Computed properties of Hg2Zn3Se2STe2 (P1)

Hg2Zn3Se2STe2 was modelled from Mg2Zn3Se3Te2 (Cm; itself made from ZnSe by substitution) by replacing Mg by Hg, then replacing 33.3% of the Se by S in an ordered pattern, then rearranging the S and Se atoms into a pattern of space group P1.

VASP relaxed the cell in PBEsol, with PBE PAW potentials (S, Zn, Se, Te, Hg), a 450 eV cutoff, Gaussian smearing of 0.02 eV. That geometry also served for the hybrid HSE06 (VASP).

Computing times, on virtual CPUs of a shared Intel Xeon server
Method | k-points | One run
PBEsol (VASP) | 3×3×3 | not given
r2SCAN (GPAW) | 3×3×3 | 16 min on 8 CPUs
SCAN+rVV10 (VASP) | 3×3×3 | not given
PBE0 (VASP) | 2×2×2 | not given
HSE06 (VASP) | 2×2×2 | not given
One run is the wall time to compute the 20-atom cell from scratch, at fixed geometry with those k-points, plus any analysis of its bands, orbitals and charges, which differs between methods.

Spin-orbit coupling is left out of the properties listed below, though the crystal holds Hg and Te. The formation energy's elemental references include the S8 molecule.

The crystal is triclinic, P1 (No. 1), with a = 7.285 Å, b = 8.393 Å, c = 9.390 Å, α = 102.9°, β = 97.2°, γ = 106.7°. Its sites are Hg (0.407, 0.300, 0.800), (0.420, 0.811, 0.815), (0.583, 0.702, 0.211), (0.586, 0.194, 0.207); Zn (0.975, 0.997, 0.017), (0.999, 0.507, 0.023), (0.828, 0.106, 0.588), (0.824, 0.601, 0.589), (0.184, 0.881, 0.378), (0.188, 0.401, 0.378); Se (0.870, 0.831, 0.456), (0.872, 0.332, 0.454), (0.222, 0.117, 0.251), (0.661, 0.432, 0.059); S (0.226, 0.620, 0.249), (0.660, 0.929, 0.064); Te (0.034, 0.223, 0.862), (0.038, 0.725, 0.861), (0.464, 0.017, 0.618), (0.461, 0.525, 0.621).

Property | Method and value
Band gap (eV) | PBEsol gives 0.00, HSE06 gives 0.95
Formation energy (eV/atom) | PBEsol gives −0.387
Volume per atom (Å³) | PBEsol gives 26.23

It has no band gap in PBEsol. PBE0 typically makes a semiconductor's gap 0.5 eV too wide. The hybrid PBE0 in the program VASP disagrees on the band gap, giving 1.56 eV.

At 0 K, the machine-learned potential SevenNet-l3i5 finds no imaginary vibration in a supercell of 80 atoms.